Relaxed structures: GaS

In GaS, one S atom in 14 was replaced by Be, Pd or Pb. All runs used one cell of 28 atoms, in which the atoms and the lattice relaxed.

GaS (R-3m), relaxed in HSE06+D3 (VASP):
{"group": "R-3m", "cell": {"a": 3.589, "c": 23.665}, "sites": [["Ga", "6c", 0, 0, 0.0517], ["S", "6c", 0, 0, 0.2367]]}

GaS (R-3m), relaxed in vdW-DF-cx (SIESTA):
{"group": "R-3m", "cell": {"a": 3.609, "c": 23.082}, "sites": [["Ga", "6c", 0, 0, 0.0531], ["S", "6c", 0, 0, 0.2318]]}

Be substituting for S in GaS (R-3m), 1 in 14, relaxed in HSE06+D3 (VASP):
28
Lattice="-1.7122 5.3754 -8.0748 5.3774 -0.881 -7.9945 -3.4807 -4.0052 -7.8442" pbc="T T T"
Ga 0.457 0.251 -22.726
S 0.03 0.46 -18.277
Ga -1.885 1.544 -17.581
Ga 1.941 1.456 -17.273
Ga 0.018 -1.612 -17.187
Be -3.42 0.528 -16.481
Ga 0.121 -1.78 -14.758
Ga 1.943 1.284 -14.847
Ga -1.916 1.125 -14.737
S 0.009 2.261 -14.027
S 0.244 -3.989 -13.937
S 1.928 -0.757 -13.724
S 3.666 2.292 -13.675
S -1.633 -0.863 -13.551
S -3.427 2.41 -13.501
S 0.038 -1.769 -10.444
S 1.749 1.312 -10.358
S 3.666 -1.828 -10.254
S -3.52 -1.718 -10.267
S -1.679 1.261 -10.288
Ga 1.797 -0.739 -9.307
Ga -1.664 -0.773 -9.174
Ga 0.037 2.343 -9.089
Ga 1.759 -0.971 -6.879
Ga -1.634 -0.991 -6.675
Ga 0.066 1.912 -6.68
S 0.151 -0.079 -5.467
Ga 0.202 0.175 -1.614

Be substituting for S in GaS (R-3m), 1 in 14, relaxed in rVV10 (our DFT code):
28
Lattice="-1.7401 5.4857 -7.8414 5.5101 -0.9061 -7.7782 -3.5467 -4.0951 -7.6209" pbc="T T T"
Ga 0.494 0.233 -22.084
S 0.067 0.44 -17.857
Ga -1.867 1.548 -17.147
Ga 1.997 1.463 -16.819
Ga 0.054 -1.675 -16.742
Be -3.498 0.546 -16.095
Ga 1.994 1.306 -14.368
Ga 0.16 -1.832 -14.291
Ga -1.935 1.15 -14.294
S 0.027 2.302 -13.527
S 0.289 -4.081 -13.443
S 1.996 -0.782 -13.232
S 3.761 2.337 -13.212
S -1.647 -0.876 -13.104
S -3.485 2.438 -13.034
S 0.057 -1.814 -10.211
S -3.583 -1.737 -10.072
S -1.709 1.281 -10.07
S 1.805 1.326 -10.145
S 3.721 -1.885 -10.049
Ga 1.854 -0.76 -9.06
Ga -1.694 -0.794 -8.939
Ga 0.05 2.44 -8.914
Ga 1.831 -0.992 -6.609
Ga 0.071 1.935 -6.476
Ga -1.663 -1.012 -6.415
S 0.175 -0.085 -5.186
Ga 0.198 0.165 -1.734

Be substituting for S in GaS (R-3m), 1 in 14, relaxed in r2SCAN+D3(BJ) (our DFT code):
28
Lattice="-1.7147 5.3766 -7.8765 5.3728 -0.8785 -7.7938 -3.4809 -4.0001 -7.6487" pbc="T T T"
Ga 0.441 0.262 -22.164
S 0.028 0.461 -17.867
Ga -1.881 1.546 -17.17
Ga 1.93 1.455 -16.86
Ga 0.02 -1.61 -16.776
Be -3.429 0.522 -16.106
Ga 1.932 1.29 -14.453
Ga 0.121 -1.774 -14.366
Ga -1.916 1.139 -14.372
S 0.002 2.269 -13.629
S 0.24 -3.979 -13.537
S 1.924 -0.749 -13.327
S 3.657 2.302 -13.294
S -1.643 -0.848 -13.181
S -3.433 2.411 -13.132
S 0.042 -1.768 -10.223
S -3.518 -1.708 -10.059
S -1.682 1.264 -10.08
S 1.751 1.309 -10.142
S 3.655 -1.828 -10.031
Ga 1.798 -0.739 -9.085
Ga -1.665 -0.767 -8.964
Ga 0.036 2.34 -8.886
Ga 1.759 -0.965 -6.677
Ga -1.636 -0.983 -6.485
Ga 0.057 1.915 -6.495
S 0.149 -0.069 -5.27
Ga 0.204 0.174 -1.623

Be substituting for S in GaS (R-3m), 1 in 14, relaxed in r2SCAN+rVV10 (our DFT code):
28
Lattice="-1.7162 5.382 -7.8869 5.3758 -0.8771 -7.8022 -3.4831 -4.0003 -7.6564" pbc="T T T"
Ga 0.439 0.269 -22.189
S 0.028 0.465 -17.889
Ga -1.881 1.554 -17.189
Ga 1.931 1.46 -16.879
Ga 0.02 -1.606 -16.793
Be -3.432 0.526 -16.124
Ga 1.934 1.294 -14.47
Ga 0.12 -1.77 -14.382
Ga -1.916 1.144 -14.389
S 0.003 2.274 -13.642
S 0.238 -3.977 -13.549
S 1.925 -0.746 -13.34
S 3.659 2.308 -13.308
S -1.645 -0.844 -13.195
S -3.435 2.416 -13.147
S 0.042 -1.765 -10.238
S 1.753 1.312 -10.155
S -3.521 -1.706 -10.073
S -1.684 1.267 -10.095
S 3.656 -1.828 -10.043
Ga 1.798 -0.738 -9.094
Ga -1.666 -0.765 -8.975
Ga 0.035 2.341 -8.896
Ga 1.759 -0.964 -6.685
Ga -1.638 -0.983 -6.494
Ga 0.057 1.916 -6.503
S 0.148 -0.068 -5.274
Ga 0.202 0.176 -1.623

Pd substituting for S in GaS (R-3m), 1 in 14, relaxed in HSE06+D3 (VASP):
{"group": "R3", "cell": {"a": 9.462, "c": 23.018}, "sites": [["Ga", "3a", 0, 0, 0.2352], ["Ga", "3a", 0, 0, 0.3405], ["Ga", "9b", 0.0437, 0.2187, 0.0063], ["Ga", "9b", 0.0484, 0.2343, 0.8993], ["Ga", "9b", 0.1427, 0.7146, 0.231], ["Ga", "9b", 0.1439, 0.7174, 0.3372], ["Pd", "3a", 0, 0, 0.0737], ["S", "3a", 0, 0, 0.5181], ["S", "9b", 0.0434, 0.2332, 0.1861], ["S", "9b", 0.051, 0.2408, 0.7156], ["S", "9b", 0.1413, 0.7165, 0.0506], ["S", "9b", 0.1435, 0.7157, 0.518]]}

Pd substituting for S in GaS (R-3m), 1 in 14, relaxed in rVV10 (our DFT code):
{"group": "R3", "cell": {"a": 9.674, "c": 22.767}, "sites": [["Ga", "3a", 0, 0, 0.2342], ["Ga", "3a", 0, 0, 0.3416], ["Ga", "9b", 0.0444, 0.2212, 0.0081], ["Ga", "9b", 0.0488, 0.2352, 0.8985], ["Ga", "9b", 0.1425, 0.7144, 0.2296], ["Ga", "9b", 0.144, 0.7172, 0.338], ["Pd", "3a", 0, 0, 0.0753], ["S", "3a", 0, 0, 0.5157], ["S", "9b", 0.0435, 0.2325, 0.1835], ["S", "9b", 0.0502, 0.2393, 0.7179], ["S", "9b", 0.1411, 0.7148, 0.0528], ["S", "9b", 0.1441, 0.7158, 0.516]]}

Pd substituting for S in GaS (R-3m), 1 in 14, relaxed in r2SCAN+D3(BJ) (our DFT code):
{"group": "R3", "cell": {"a": 9.459, "c": 22.637}, "sites": [["Ga", "3a", 0, 0, 0.6591], ["Ga", "3a", 0, 0, 0.7653], ["Ga", "9b", 0.0481, 0.8093, 0.4363], ["Ga", "9b", 0.0511, 0.8108, 0.3292], ["Ga", "9b", 0.1473, 0.4319, 0.7676], ["Ga", "9b", 0.1583, 0.4479, 0.6594], ["Pd", "3a", 0, 0, 0.9251], ["S", "3a", 0, 0, 0.4832], ["S", "9b", 0.0492, 0.8106, 0.1497], ["S", "9b", 0.0494, 0.808, 0.6149], ["S", "9b", 0.1438, 0.434, 0.4822], ["S", "9b", 0.144, 0.4263, 0.9499]]}

Pd substituting for S in GaS (R-3m), 1 in 14, relaxed in r2SCAN+rVV10 (our DFT code):
{"group": "R3", "cell": {"a": 9.463, "c": 22.661}, "sites": [["Ga", "3a", 0, 0, 0.6591], ["Ga", "3a", 0, 0, 0.7653], ["Ga", "9b", 0.0482, 0.8093, 0.4363], ["Ga", "9b", 0.0512, 0.8108, 0.3292], ["Ga", "9b", 0.1473, 0.4319, 0.7675], ["Ga", "9b", 0.1585, 0.4481, 0.6594], ["Pd", "3a", 0, 0, 0.925], ["S", "3a", 0, 0, 0.4833], ["S", "9b", 0.0492, 0.8106, 0.1498], ["S", "9b", 0.0494, 0.808, 0.6148], ["S", "9b", 0.1438, 0.4341, 0.4823], ["S", "9b", 0.144, 0.4262, 0.9499]]}

Pb substituting for S in GaS (R-3m), 1 in 14, relaxed in HSE06+D3 (VASP):
{"group": "R3", "cell": {"a": 9.721, "c": 23.169}, "sites": [["Ga", "3a", 0, 0, 0.6632], ["Ga", "3a", 0, 0, 0.7681], ["Ga", "9b", 0.0377, 0.8045, 0.3295], ["Ga", "9b", 0.0445, 0.8075, 0.435], ["Ga", "9b", 0.1203, 0.3971, 0.6585], ["Ga", "9b", 0.1398, 0.4235, 0.7657], ["Pb", "3a", 0, 0, 0.9508], ["S", "3a", 0, 0, 0.4791], ["S", "9b", 0.0334, 0.8087, 0.6172], ["S", "9b", 0.0476, 0.8131, 0.1433], ["S", "9b", 0.1428, 0.4429, 0.9505], ["S", "9b", 0.1463, 0.4293, 0.4801]]}

Pb substituting for S in GaS (R-3m), 1 in 14, relaxed in rVV10 (our DFT code):
{"group": "R3", "cell": {"a": 9.903, "c": 22.918}, "sites": [["Ga", "3a", 0, 0, 0.66], ["Ga", "3a", 0, 0, 0.7664], ["Ga", "9b", 0.0389, 0.8053, 0.3292], ["Ga", "9b", 0.0434, 0.807, 0.437], ["Ga", "9b", 0.1305, 0.4105, 0.6575], ["Ga", "9b", 0.1431, 0.4274, 0.7676], ["Pb", "3a", 0, 0, 0.9323], ["S", "3a", 0, 0, 0.4829], ["S", "9b", 0.0359, 0.8077, 0.6156], ["S", "9b", 0.0478, 0.8127, 0.1478], ["S", "9b", 0.1419, 0.4405, 0.9498], ["S", "9b", 0.1473, 0.4321, 0.4816]]}

Pb substituting for S in GaS (R-3m), 1 in 14, relaxed in r2SCAN+D3(BJ) (our DFT code):
{"group": "R3", "cell": {"a": 9.706, "c": 22.735}, "sites": [["Ga", "3a", 0, 0, 0.6622], ["Ga", "3a", 0, 0, 0.7681], ["Ga", "9b", 0.0378, 0.8045, 0.3291], ["Ga", "9b", 0.0445, 0.8074, 0.4357], ["Ga", "9b", 0.123, 0.4005, 0.658], ["Ga", "9b", 0.1407, 0.4246, 0.7663], ["Pb", "3a", 0, 0, 0.9453], ["S", "3a", 0, 0, 0.4808], ["S", "9b", 0.034, 0.8084, 0.6159], ["S", "9b", 0.0476, 0.813, 0.1452], ["S", "9b", 0.1424, 0.4422, 0.9495], ["S", "9b", 0.1464, 0.4301, 0.4815]]}

Pb substituting for S in GaS (R-3m), 1 in 14, relaxed in r2SCAN+rVV10 (our DFT code):
{"group": "R3", "cell": {"a": 9.708, "c": 22.728}, "sites": [["Ga", "3a", 0, 0, 0.2319], ["Ga", "3a", 0, 0, 0.3379], ["Ga", "9b", 0.0495, 0.242, 0.9003], ["Ga", "9b", 0.0558, 0.2659, 0.0087], ["Ga", "9b", 0.1377, 0.7044, 0.3376], ["Ga", "9b", 0.1407, 0.7112, 0.2309], ["Pb", "3a", 0, 0, 0.0551], ["S", "3a", 0, 0, 0.519], ["S", "9b", 0.0336, 0.2246, 0.7173], ["S", "9b", 0.0496, 0.2364, 0.1849], ["S", "9b", 0.1417, 0.7007, 0.051], ["S", "9b", 0.1463, 0.7142, 0.5213]]}

Pb substituting for S in GaS (R-3m), 1 in 14, relaxed in vdW-DF-cx (SIESTA):
{"group": "R3", "cell": {"a": 9.771, "c": 22.626}, "sites": [["Ga", "3a", 0, 0, 0.3747], ["Ga", "3a", 0, 0, 0.4818], ["Ga", "9b", 0.0375, 0.8041, 0.043], ["Ga", "9b", 0.0441, 0.8072, 0.1513], ["Ga", "9b", 0.1262, 0.4047, 0.3717], ["Ga", "9b", 0.1417, 0.4255, 0.4816], ["Pb", "3a", 0, 0, 0.6508], ["S", "3a", 0, 0, 0.199], ["S", "9b", 0.0345, 0.8076, 0.3269], ["S", "9b", 0.0476, 0.813, 0.8635], ["S", "9b", 0.142, 0.4417, 0.6611], ["S", "9b", 0.1474, 0.432, 0.1988]]}
